Relaxed structures: HfSn2

Biaxial strain was applied to HfSn2 in the (001) plane. Positive strain is tensile. The atoms and the rest of the lattice relaxed, so that the only stress is the imposed one.

HfSn2 (Cmcm), relaxed in AM05 (VASP):
{"group": "Cmcm", "cell": {"a": 4.11, "b": 15.25, "c": 4.219}, "sites": [["Hf", "4c", 0, 0.1003, 0.75], ["Sn", "4c", 0, 0.2498, 0.25], ["Sn", "4c", 0, 0.4316, 0.75]]}

HfSn2 (Cmcm), relaxed in optPBE-vdW (VASP):
{"group": "Cmcm", "cell": {"a": 4.181, "b": 15.756, "c": 4.262}, "sites": [["Hf", "4c", 0, 0.1026, 0.25], ["Sn", "4c", 0, 0.25, 0.75], ["Sn", "4c", 0, 0.4324, 0.25]]}

HfSn2 (Cmcm), relaxed in HISS (our DFT code):
{"group": "Cmcm", "cell": {"a": 4.119, "b": 15.601, "c": 4.179}, "sites": [["Hf", "4c", 0, 0.1035, 0.75], ["Sn", "4c", 0, 0.2498, 0.25], ["Sn", "4c", 0, 0.4335, 0.75]]}

HfSn2 (Cmcm), -0.75% biaxial strain in the (001) plane, relaxed in r2SCAN (our DFT code):
{"group": "Cmcm", "cell": {"a": 4.1, "b": 15.588, "c": 4.229}, "sites": [["Hf", "4c", 0, 0.1031, 0.75], ["Sn", "4c", 0, 0.2498, 0.25], ["Sn", "4c", 0, 0.4336, 0.75]]}

HfSn2 (Cmcm), -0.75% biaxial strain in the (001) plane, relaxed in PBEsol (our DFT code):
{"group": "Cmcm", "cell": {"a": 4.078, "b": 15.24, "c": 4.24}, "sites": [["Hf", "4c", 0, 0.1007, 0.75], ["Sn", "4c", 0, 0.2495, 0.25], ["Sn", "4c", 0, 0.4323, 0.75]]}

HfSn2 (Cmcm), -0.75% biaxial strain in the (001) plane, relaxed in AM05 (VASP):
{"group": "Cmcm", "cell": {"a": 4.079, "b": 15.139, "c": 4.251}, "sites": [["Hf", "4c", 0, 0.0997, 0.25], ["Sn", "4c", 0, 0.2495, 0.75], ["Sn", "4c", 0, 0.4316, 0.25]]}

HfSn2 (Cmcm), -0.75% biaxial strain in the (001) plane, relaxed in optPBE-vdW (VASP):
{"group": "Cmcm", "cell": {"a": 4.149, "b": 15.635, "c": 4.296}, "sites": [["Hf", "4c", 0, 0.1018, 0.25], ["Sn", "4c", 0, 0.2497, 0.75], ["Sn", "4c", 0, 0.4323, 0.25]]}

HfSn2 (Cmcm), -0.75% biaxial strain in the (001) plane, relaxed in HSE06 (our DFT code):
{"group": "Cmcm", "cell": {"a": 4.101, "b": 15.493, "c": 4.235}, "sites": [["Hf", "4c", 0, 0.1026, 0.25], ["Sn", "4c", 0, 0.2495, 0.75], ["Sn", "4c", 0, 0.433, 0.25]]}

HfSn2 (Cmcm), -1.5% biaxial strain in the (001) plane, relaxed in r2SCAN (our DFT code):
{"group": "Cmcm", "cell": {"a": 4.069, "b": 15.47, "c": 4.261}, "sites": [["Hf", "4c", 0, 0.1024, 0.75], ["Sn", "4c", 0, 0.2495, 0.25], ["Sn", "4c", 0, 0.4335, 0.75]]}

HfSn2 (Cmcm), -1.5% biaxial strain in the (001) plane, relaxed in PBEsol (our DFT code):
{"group": "Cmcm", "cell": {"a": 4.047, "b": 15.125, "c": 4.272}, "sites": [["Hf", "4c", 0, 0.1001, 0.75], ["Sn", "4c", 0, 0.2492, 0.25], ["Sn", "4c", 0, 0.4322, 0.75]]}

HfSn2 (Cmcm), -1.5% biaxial strain in the (001) plane, relaxed in AM05 (VASP):
{"group": "Cmcm", "cell": {"a": 4.048, "b": 15.024, "c": 4.284}, "sites": [["Hf", "4c", 0, 0.0991, 0.25], ["Sn", "4c", 0, 0.2491, 0.75], ["Sn", "4c", 0, 0.4315, 0.25]]}

HfSn2 (Cmcm), -1.5% biaxial strain in the (001) plane, relaxed in optPBE-vdW (VASP):
{"group": "Cmcm", "cell": {"a": 4.118, "b": 15.517, "c": 4.332}, "sites": [["Hf", "4c", 0, 0.101, 0.75], ["Sn", "4c", 0, 0.2494, 0.25], ["Sn", "4c", 0, 0.4323, 0.75]]}

HfSn2 (Cmcm), -1.5% biaxial strain in the (001) plane, relaxed in HSE06 (our DFT code):
{"group": "Cmcm", "cell": {"a": 4.07, "b": 15.376, "c": 4.264}, "sites": [["Hf", "4c", 0, 0.102, 0.75], ["Sn", "4c", 0, 0.2492, 0.25], ["Sn", "4c", 0, 0.433, 0.75]]}

HfSn2 (Cmcm), -2.25% biaxial strain in the (001) plane, relaxed in r2SCAN (our DFT code):
{"group": "Cmcm", "cell": {"a": 4.038, "b": 15.353, "c": 4.293}, "sites": [["Hf", "4c", 0, 0.1017, 0.25], ["Sn", "4c", 0, 0.2492, 0.75], ["Sn", "4c", 0, 0.4335, 0.25]]}

HfSn2 (Cmcm), -2.25% biaxial strain in the (001) plane, relaxed in PBEsol (our DFT code):
{"group": "Cmcm", "cell": {"a": 4.016, "b": 15.01, "c": 4.306}, "sites": [["Hf", "4c", 0, 0.0994, 0.25], ["Sn", "4c", 0, 0.2488, 0.75], ["Sn", "4c", 0, 0.4321, 0.25]]}

HfSn2 (Cmcm), -2.25% biaxial strain in the (001) plane, relaxed in AM05 (VASP):
{"group": "Cmcm", "cell": {"a": 4.017, "b": 14.91, "c": 4.318}, "sites": [["Hf", "4c", 0, 0.0985, 0.25], ["Sn", "4c", 0, 0.2488, 0.75], ["Sn", "4c", 0, 0.4315, 0.25]]}

HfSn2 (Cmcm), -2.25% biaxial strain in the (001) plane, relaxed in optPBE-vdW (VASP):
{"group": "Cmcm", "cell": {"a": 4.086, "b": 15.399, "c": 4.367}, "sites": [["Hf", "4c", 0, 0.1002, 0.25], ["Sn", "4c", 0, 0.2491, 0.75], ["Sn", "4c", 0, 0.4322, 0.25]]}

HfSn2 (Cmcm), -2.25% biaxial strain in the (001) plane, relaxed in HSE06 (our DFT code):
{"group": "Cmcm", "cell": {"a": 4.039, "b": 15.259, "c": 4.293}, "sites": [["Hf", "4c", 0, 0.1015, 0.25], ["Sn", "4c", 0, 0.2489, 0.75], ["Sn", "4c", 0, 0.4329, 0.25]]}

HfSn2 (Cmcm), -2.25% biaxial strain in the (001) plane, relaxed in HISS (our DFT code):
{"group": "Cmcm", "cell": {"a": 4.027, "b": 15.249, "c": 4.263}, "sites": [["Hf", "4c", 0, 0.1019, 0.75], ["Sn", "4c", 0, 0.249, 0.25], ["Sn", "4c", 0, 0.4333, 0.75]]}

HfSn2 (Cmcm), -2.25% biaxial strain in the (001) plane, other dimensions held, relaxed in r2SCAN (our DFT code):
{"group": "Cmcm", "cell": {"a": 4.038, "b": 15.353, "c": 4.2}, "sites": [["Hf", "4c", 0, 0.1022, 0.25], ["Sn", "4c", 0, 0.2495, 0.75], ["Sn", "4c", 0, 0.4334, 0.25]]}

HfSn2 (Cmcm), -2.25% biaxial strain in the (001) plane, other dimensions held, relaxed in PBEsol (our DFT code):
{"group": "Cmcm", "cell": {"a": 4.016, "b": 15.01, "c": 4.207}, "sites": [["Hf", "4c", 0, 0.1, 0.25], ["Sn", "4c", 0, 0.2492, 0.75], ["Sn", "4c", 0, 0.4321, 0.25]]}

HfSn2 (Cmcm), -2.25% biaxial strain in the (001) plane, other dimensions held, relaxed in AM05 (VASP):
{"group": "Cmcm", "cell": {"a": 4.017, "b": 14.91, "c": 4.219}, "sites": [["Hf", "4c", 0, 0.0992, 0.25], ["Sn", "4c", 0, 0.2492, 0.75], ["Sn", "4c", 0, 0.4314, 0.25]]}

HfSn2 (Cmcm), -2.25% biaxial strain in the (001) plane, other dimensions held, relaxed in optPBE-vdW (VASP):
{"group": "Cmcm", "cell": {"a": 4.086, "b": 15.399, "c": 4.262}, "sites": [["Hf", "4c", 0, 0.101, 0.25], ["Sn", "4c", 0, 0.2495, 0.75], ["Sn", "4c", 0, 0.4322, 0.25]]}

HfSn2 (Cmcm), -2.25% biaxial strain in the (001) plane, other dimensions held, relaxed in HSE06 (our DFT code):
{"group": "Cmcm", "cell": {"a": 4.039, "b": 15.259, "c": 4.206}, "sites": [["Hf", "4c", 0, 0.1019, 0.25], ["Sn", "4c", 0, 0.2492, 0.75], ["Sn", "4c", 0, 0.4329, 0.25]]}
